Relaxed structures: LaRh6Ge4

The amount of Si in LaRh6Ge4 was varied, by putting it in place of one Ge atom (9-fold site) in cells of 33, 22 and 11 atoms. In each cell the atoms and the lattice relaxed.

LaRh6Ge4 (P-6m2), relaxed in PBEsol+SOC (our DFT code):
{"group": "P-6m2", "cell": {"a": 7.136, "c": 3.859}, "sites": [["Ge", "1c", "1/3", "2/3", 0], ["Ge", "3k", 0.3992, 0.1996, 0.5], ["La", "1a", 0, 0, 0], ["Rh", "3j", 0.5331, 0.0662, 0], ["Rh", "3k", 0.2013, 0.4027, 0.5]]}

LaRh6Ge4 (P-6m2), relaxed in GAM (VASP):
{"group": "P-6m2", "cell": {"a": 7.204, "c": 3.919}, "sites": [["Ge", "1c", "1/3", "2/3", 0], ["Ge", "3k", 0.4077, 0.2039, 0.5], ["La", "1a", 0, 0, 0], ["Rh", "3j", 0.5327, 0.0653, 0], ["Rh", "3k", 0.2021, 0.4042, 0.5]]}

LaRh6Ge4 (P-6m2), relaxed in SCAN (VASP):
{"group": "P-6m2", "cell": {"a": 7.135, "c": 3.864}, "sites": [["Ge", "1c", "1/3", "2/3", 0], ["Ge", "3k", 0.4001, 0.2001, 0.5], ["La", "1a", 0, 0, 0], ["Rh", "3j", 0.5331, 0.0662, 0], ["Rh", "3k", 0.201, 0.402, 0.5]]}

LaRh6Ge4 (P-6m2), relaxed in HSE06 (our DFT code):
{"group": "P-6m2", "cell": {"a": 7.152, "c": 3.859}, "sites": [["Ge", "1c", "1/3", "2/3", 0], ["Ge", "3k", 0.4013, 0.2007, 0.5], ["La", "1a", 0, 0, 0], ["Rh", "3j", 0.5326, 0.0653, 0], ["Rh", "3k", 0.201, 0.4019, 0.5]]}

Si substituting for Ge (9-fold site) in LaRh6Ge4 (P-6m2), 8.33% Si, relaxed in r2SCAN (our DFT code):
{"group": "R32", "cell": {"a": 12.41, "c": 11.616}, "sites": [["Ge", "6c", 0, 0, 0.3322], ["Ge", "9e", 0, 0.533, 0.5], ["Ge", "18f", 0.0002, 0.5335, 0.8329], ["La", "9d", 0, 0.3341, 0], ["Rh", "9d", 0, 0.8029, 0], ["Rh", "9e", 0, 0.1321, 0.5], ["Rh", "18f", 0, 0.1306, 0.1631], ["Rh", "18f", 0.0004, 0.8007, 0.6672], ["Si", "3a", 0, 0, 0]]}

Si substituting for Ge (9-fold site) in LaRh6Ge4 (P-6m2), 8.33% Si, relaxed in PBEsol (VASP):
{"group": "R32", "cell": {"a": 12.348, "c": 11.544}, "sites": [["Ge", "6c", 0, 0, 0.3323], ["Ge", "9e", 0, 0.5325, 0.5], ["Ge", "18f", 0.0002, 0.533, 0.833], ["La", "9d", 0, 0.334, 0], ["Rh", "9d", 0, 0.8027, 0], ["Rh", "9e", 0, 0.1321, 0.5], ["Rh", "18f", 0, 0.1306, 0.1632], ["Rh", "18f", 0.0004, 0.8005, 0.6672], ["Si", "3a", 0, 0, 0]]}

Si substituting for Ge (9-fold site) in LaRh6Ge4 (P-6m2), 8.33% Si, relaxed in PBEsol+SOC (our DFT code):
{"group": "R32", "cell": {"a": 12.347, "c": 11.537}, "sites": [["Ge", "6c", 0, 0, 0.3322], ["Ge", "9e", 0, 0.5325, 0.5], ["Ge", "18f", 0.0002, 0.533, 0.833], ["La", "9d", 0, 0.3341, 0], ["Rh", "9d", 0, 0.8026, 0], ["Rh", "9e", 0, 0.1321, 0.5], ["Rh", "18f", 0, 0.1306, 0.1632], ["Rh", "18f", 0.0004, 0.8005, 0.6671], ["Si", "3a", 0, 0, 0]]}

Si substituting for Ge (9-fold site) in LaRh6Ge4 (P-6m2), 8.33% Si, relaxed in GAM (VASP):
{"group": "R32", "cell": {"a": 12.456, "c": 11.713}, "sites": [["Ge", "6c", 0, 0, 0.3315], ["Ge", "9e", 0, 0.5365, 0.5], ["Ge", "18f", 0, 0.5372, 0.1675], ["La", "9d", 0, 0.3351, 0], ["Rh", "9d", 0, 0.8031, 0], ["Rh", "9e", 0, 0.1309, 0.5], ["Rh", "18f", 0, 0.8009, 0.6676], ["Rh", "18f", 0.0001, 0.1299, 0.1621], ["Si", "3a", 0, 0, 0]]}

Si substituting for Ge (9-fold site) in LaRh6Ge4 (P-6m2), 8.33% Si, relaxed in HSE06 (our DFT code):
{"group": "R32", "cell": {"a": 12.375, "c": 11.53}, "sites": [["Ge", "6c", 0, 0, 0.3322], ["Ge", "9e", 0, 0.5334, 0.5], ["Ge", "18f", 0.0002, 0.5339, 0.8329], ["La", "9d", 0, 0.3342, 0], ["Rh", "9d", 0, 0.803, 0], ["Rh", "9e", 0, 0.1324, 0.5], ["Rh", "18f", 0, 0.1309, 0.1632], ["Rh", "18f", 0.0004, 0.8008, 0.6672], ["Si", "3a", 0, 0, 0]]}

Si substituting for Ge (9-fold site) in LaRh6Ge4 (P-6m2), 12.5% Si, relaxed in r2SCAN (our DFT code):
{"group": "P-6m2", "cell": {"a": 7.152, "c": 7.748}, "sites": [["Ge", "1b", 0, 0, 0.5], ["Ge", "6n", 0.067, 0.5335, 0.2495], ["La", "1e", "2/3", "1/3", 0], ["La", "1f", "2/3", "1/3", 0.5], ["Rh", "3j", 0.1974, 0.3948, 0], ["Rh", "3k", 0.1991, 0.3982, 0.5], ["Rh", "6n", 0.2609, 0.1304, 0.2456], ["Si", "1a", 0, 0, 0]]}

Si substituting for Ge (9-fold site) in LaRh6Ge4 (P-6m2), 12.5% Si, relaxed in PBEsol (VASP):
{"group": "P-6m2", "cell": {"a": 7.117, "c": 7.701}, "sites": [["Ge", "1b", 0, 0, 0.5], ["Ge", "6n", 0.0658, 0.5329, 0.2495], ["La", "1e", "2/3", "1/3", 0], ["La", "1f", "2/3", "1/3", 0.5], ["Rh", "3j", 0.1976, 0.3952, 0], ["Rh", "3k", 0.1993, 0.3986, 0.5], ["Rh", "6n", 0.2609, 0.1305, 0.2458], ["Si", "1a", 0, 0, 0]]}

Si substituting for Ge (9-fold site) in LaRh6Ge4 (P-6m2), 12.5% Si, relaxed in PBEsol+SOC (our DFT code):
{"group": "P-6m2", "cell": {"a": 7.116, "c": 7.696}, "sites": [["Ge", "1b", 0, 0, 0.5], ["Ge", "6n", 0.0658, 0.5329, 0.2495], ["La", "1e", "2/3", "1/3", 0], ["La", "1f", "2/3", "1/3", 0.5], ["Rh", "3j", 0.1977, 0.3954, 0], ["Rh", "3k", 0.1993, 0.3987, 0.5], ["Rh", "6n", 0.261, 0.1305, 0.2458], ["Si", "1a", 0, 0, 0]]}

Si substituting for Ge (9-fold site) in LaRh6Ge4 (P-6m2), 12.5% Si, relaxed in GAM (VASP):
{"group": "P-6m2", "cell": {"a": 7.183, "c": 7.791}, "sites": [["Ge", "1b", 0, 0, 0.5], ["Ge", "6n", 0.0738, 0.5369, 0.2494], ["La", "1e", "2/3", "1/3", 0], ["La", "1f", "2/3", "1/3", 0.5], ["Rh", "3j", 0.1973, 0.3946, 0], ["Rh", "3k", 0.1988, 0.3975, 0.5], ["Rh", "6n", 0.2595, 0.1297, 0.2445], ["Si", "1a", 0, 0, 0]]}

Si substituting for Ge (9-fold site) in LaRh6Ge4 (P-6m2), 12.5% Si, relaxed in HSE06 (our DFT code):
{"group": "P-6m2", "cell": {"a": 7.129, "c": 7.696}, "sites": [["Ge", "1b", 0, 0, 0.5], ["Ge", "6n", 0.0678, 0.5339, 0.2495], ["La", "1e", "2/3", "1/3", 0], ["La", "1f", "2/3", "1/3", 0.5], ["Rh", "3j", 0.1973, 0.3945, 0], ["Rh", "3k", 0.1988, 0.3977, 0.5], ["Rh", "6n", 0.2615, 0.1308, 0.2457], ["Si", "1a", 0, 0, 0]]}

Si substituting for Ge (9-fold site) in LaRh6Ge4 (P-6m2), 25% Si, relaxed in r2SCAN (our DFT code):
{"group": "P-6m2", "cell": {"a": 7.132, "c": 3.86}, "sites": [["Ge", "3k", 0.067, 0.5335, 0.5], ["La", "1e", "2/3", "1/3", 0], ["Rh", "3j", 0.1968, 0.3935, 0], ["Rh", "3k", 0.2583, 0.1292, 0.5], ["Si", "1a", 0, 0, 0]]}

Si substituting for Ge (9-fold site) in LaRh6Ge4 (P-6m2), 25% Si, relaxed in PBEsol (VASP):
{"group": "P-6m2", "cell": {"a": 7.098, "c": 3.837}, "sites": [["Ge", "3k", 0.0658, 0.5329, 0.5], ["La", "1e", "2/3", "1/3", 0], ["Rh", "3j", 0.197, 0.394, 0], ["Rh", "3k", 0.2584, 0.1292, 0.5], ["Si", "1a", 0, 0, 0]]}

Si substituting for Ge (9-fold site) in LaRh6Ge4 (P-6m2), 25% Si, relaxed in PBEsol+SOC (our DFT code):
{"group": "P-6m2", "cell": {"a": 7.097, "c": 3.835}, "sites": [["Ge", "3k", 0.0658, 0.5329, 0.5], ["La", "1e", "2/3", "1/3", 0], ["Rh", "3j", 0.1971, 0.3942, 0], ["Rh", "3k", 0.2585, 0.1292, 0.5], ["Si", "1a", 0, 0, 0]]}

Si substituting for Ge (9-fold site) in LaRh6Ge4 (P-6m2), 25% Si, relaxed in GAM (VASP):
{"group": "P-6m2", "cell": {"a": 7.159, "c": 3.876}, "sites": [["Ge", "3k", 0.0733, 0.5367, 0.5], ["La", "1e", "2/3", "1/3", 0], ["Rh", "3j", 0.1964, 0.3928, 0], ["Rh", "3k", 0.2567, 0.1284, 0.5], ["Si", "1a", 0, 0, 0]]}

Si substituting for Ge (9-fold site) in LaRh6Ge4 (P-6m2), 25% Si, relaxed in SCAN (VASP):
{"group": "P-6m2", "cell": {"a": 7.101, "c": 3.832}, "sites": [["Ge", "3k", 0.0669, 0.5335, 0.5], ["La", "1e", "2/3", "1/3", 0], ["Rh", "3j", 0.197, 0.3939, 0], ["Rh", "3k", 0.259, 0.1295, 0.5], ["Si", "1a", 0, 0, 0]]}

Si substituting for Ge (9-fold site) in LaRh6Ge4 (P-6m2), 25% Si, relaxed in HSE06 (our DFT code):
{"group": "P-6m2", "cell": {"a": 7.107, "c": 3.836}, "sites": [["Ge", "3k", 0.0677, 0.5339, 0.5], ["La", "1e", "2/3", "1/3", 0], ["Rh", "3j", 0.1966, 0.3932, 0], ["Rh", "3k", 0.2589, 0.1295, 0.5], ["Si", "1a", 0, 0, 0]]}
